Crystal record: ScBiAs2Se4Te2 (Cm)

This crystal was built from ScSb3Se4Te2 (Cm; itself made from Sb2Se2Te by substitution) by replacing Sb by As, then replacing 33.3% of the As by Bi in an ordered pattern.

How was it computed?
Our DFT code relaxed the cell in r2SCAN+D3(BJ), with our DFT code's soft PAW datasets, plane waves to 500 eV, Gaussian smearing of 0.02 eV. That geometry also served for the hybrid HSE06+D3(BJ) (VASP). A copy was also relaxed with rVV10 (our DFT code).

Computing times, on virtual CPUs of a shared AMD EPYC server
Method | k-points | One run
r2SCAN+D3(BJ) (our DFT code) | 7×4×7 | 2.4 min on 2 CPUs
rVV10 (our DFT code) | 7×4×7 | 2.1 min on 1 CPU
r2SCAN+rVV10 (VASP) | 7×4×7 | not given
MS0 (VASP) | 7×4×7 | not given
HSE06+D3(BJ) (VASP) | 4×2×4 | not given
One run is the wall time to compute the 10-atom cell from scratch, at fixed geometry with those k-points, plus any analysis of its bands, orbitals and charges, which differs between methods.

Spin-orbit coupling is left out of the properties listed below, though the crystal holds Bi and Te.

Where are the atoms?
The crystal is monoclinic (Cm). Its primitive cell in extended XYZ format, in Å:
10
Lattice="0 3.9369 0 -0.7843 0 6.9391 9.879 -1.9684 0.0445" pbc="T T T"
Sc 1.142 0 4.911
Se -0.66 0 6.833
Se 6.59 0 0.615
Se -0.199 1.968 3.66
Se 6.266 1.968 4.46
Bi 7.896 1.968 2.107
As 2.078 1.968 1.355
As 7.637 0 5.633
Te 3.292 0 2.79
Te 2.862 1.968 6.191

What does the calculation predict?
Method | Band gap (eV) | Formation energy (eV/atom) | Volume per atom (Å³) | Harmonic-mean electron mass (m_e)
r2SCAN+D3(BJ) | 0.70 | −0.553 | 27.00 | 0.217
HSE06+D3(BJ) | 1.00 | n/a | n/a | n/a
rVV10 | 0.37 | −0.475 | 27.97 | 0.236

In r2SCAN+D3(BJ) the gap is indirect. The machine-learned potential PET-OMAD-S+D3(BJ) disagrees on the volume per atom, giving 24.50 Å³. The hybrid DD-PBE0 in the program VASP has no result, as it needs a permittivity, and no sound one was reached.

What is known of its stability?
At 0 K, r2SCAN+D3(BJ) finds it unstable, with imaginary vibration at the zone centre (down to 35i cm⁻¹).